Tetragonal BaRhPdSi2 from first principles

BaRhPdSi2 was modelled from CaRhPdSi2 (I-4m2) by replacing Ca by Ba.

How was it computed?
Structure relaxed by r2SCAN in our DFT code. Relaxed separately: PBEsol (our DFT code).

Computing times, on virtual CPUs of a shared Intel Xeon server
Method | k-points | One run
r2SCAN (our DFT code) | 9×9×9 | 1.9 min on 1 CPU
PBEsol (our DFT code) | 9×9×9 | 58 s on 1 CPU
mBEEF (VASP) | 9×9×9 | not given
r2SCAN+SOC (our DFT code) | 9×9×9 | 4.4 min on 1 CPU
HSE06 (our DFT code) | 7×7×7 | 79 s on 4 CPUs
HSE12s+SOC (our DFT code) | 7×7×7 | 4.6 min on 12 CPUs
One run is the wall time to compute the 5-atom cell from scratch, at fixed geometry with those k-points, plus any analysis of its bands, orbitals and charges, which differs between methods.

The plasma energy is the unscreened one, from the bands' slopes on the Fermi surface, which was sampled on a fine grid of its own, and not on the k-mesh. It is not the plasmon's energy, which is shifted by transitions between bands. Among metals that have been measured, Drude fits to optical data mostly come within 10% of such values for simple and noble metals. They are up to about 40% lower for transition metals and their compounds, and lower still for strongly correlated ones. The mean over directions is a root mean square. The product ρλ of resistivity and mean free path follows from the Fermi surface alone, which was sampled on a fine grid of its own, and not on the k-mesh. It assumes one mean free path λ for all electrons, and gives neither ρ nor λ by itself. The smaller it is, the less resistivity a thin film's or wire's surfaces add. As a guide to real films it is rough: among metals that have been measured, fits to resistivity against thickness match it for some, and are larger for most, at times tenfold. The mean over directions is a harmonic one, and can be far from the value in any one direction: here the values in the basal plane and along c differ by a factor of up to 2.6.

Where are the atoms?
data_BaRhPdSi2
_symmetry_space_group_name_H-M 'I-4m2'
_symmetry_Int_Tables_number 119
_cell_length_a 4.16
_cell_length_b 4.16
_cell_length_c 12.268
_cell_angle_alpha 90
_cell_angle_beta 90
_cell_angle_gamma 90
loop_
_atom_site_label
_atom_site_fract_x
_atom_site_fract_y
_atom_site_fract_z
Si1 0 0 0.3454
Ba1 0 0 0
Rh1 0.5 0 0.25
Pd1 0 0.5 0.25

What is known of its stability?
At 0 K, PBEsol finds almost no stiffness against one strain.

What does the calculation predict?
Method | Formation energy (eV/atom) | Volume per atom (Å³) | Drude plasma energy (mean over directions), in eV | Resistivity times mean free path, ρλ (mean over directions), in 10⁻¹⁶ Ω m²
r2SCAN | −0.773 | 21.23 | 4.16 | 15.3
PBEsol | −0.755 | 20.11 | 4.14 | 12.8

It has no band gap in r2SCAN. It has none in HSE06 or HSE12s+SOC either. Local-orbital BLYP in the program SIESTA disagrees on the volume per atom, giving 23.08 Å³.